Relaxed structures: Pb3S2Se

Films of Pb3S2Se with (10-10) faces were cut to different thicknesses. Each has the bulk's composition, and bare surfaces. Indices refer to the conventional cell of the ordered crystal (P-3m1). On the cubic axes of the simpler crystal in which S and Se aren't told apart, (10-10) is of the type {211}. The in-plane lattice was held at the bulk's, and all atoms relaxed.

The (10-10) surface of Pb3S2Se (P-3m1), 3.7 Å film, relaxed in PBEsol (GPAW):
6
Lattice="4.2146 0 0 0 10.3193 0 0 0 15.4368" pbc="T T F"
Pb 0 9.201 6.088
S 0 6.819 6.903
Se 2.107 0 7.718
Pb 2.107 5.16 7.718
S 0 3.501 8.533
Pb 0 1.118 9.348

The (10-10) surface of Pb3S2Se (P-3m1), 7.3 Å film, relaxed in PBEsol (GPAW):
12
Lattice="4.2146 0 0 0 10.3193 0 0 0 19.0919" pbc="T T F"
S 0 3.777 6.486
Pb 0 8.176 7.02
Pb 2.107 5.127 7.465
Se 2.107 9.853 7.729
Pb 0 1.901 8.51
S 0 6.899 9.431
S 2.107 3.421 9.661
Pb 2.107 8.418 10.582
Se 0 0.466 11.363
Pb 0 5.193 11.627
Pb 2.107 2.143 12.072
S 2.107 6.542 12.606

The (10-10) surface of Pb3S2Se (P-3m1), 11.0 Å film, relaxed in PBEsol (GPAW):
18
Lattice="4.2146 0 0 0 10.3193 0 0 0 22.7471" pbc="T T F"
S 0 3.502 6.651
Pb 0 8.32 6.877
Pb 2.107 4.991 7.5
Se 2.107 10.039 7.65
Pb 0 1.889 8.783
S 0 6.871 9.102
S 2.107 3.567 9.952
Pb 2.107 8.542 10.271
Se 0 0 11.374
Pb 0 5.16 11.374
Pb 2.107 1.777 12.476
S 2.107 6.753 12.795
S 0 3.449 13.645
Pb 0 8.431 13.964
Se 2.107 0.28 15.097
Pb 2.107 5.328 15.247
Pb 0 2 15.87
S 0 6.817 16.096

The (10-10) surface of Pb3S2Se (P-3m1), 14.6 Å film, relaxed in PBEsol (GPAW):
24
Lattice="4.2146 0 0 0 10.3193 0 0 0 26.4022" pbc="T T F"
S 0 3.476 6.623
Pb 0 8.341 6.816
Pb 2.107 4.942 7.528
Se 2.107 10.061 7.556
Pb 0 1.888 8.752
S 0 6.89 9.068
S 2.107 3.488 9.94
Pb 2.107 8.502 10.188
Se 0 0.022 11.431
Pb 0 5.155 11.386
Pb 2.107 1.743 12.609
S 2.107 6.772 12.569
S 0 3.548 13.833
Pb 0 8.577 13.793
Pb 2.107 5.164 15.017
Se 2.107 10.297 14.971
Pb 0 1.818 16.214
S 0 6.831 16.462
S 2.107 3.429 17.334
Pb 2.107 8.432 17.65
Se 0 0.258 18.846
Pb 0 5.378 18.874
Pb 2.107 1.978 19.586
S 2.107 6.843 19.78
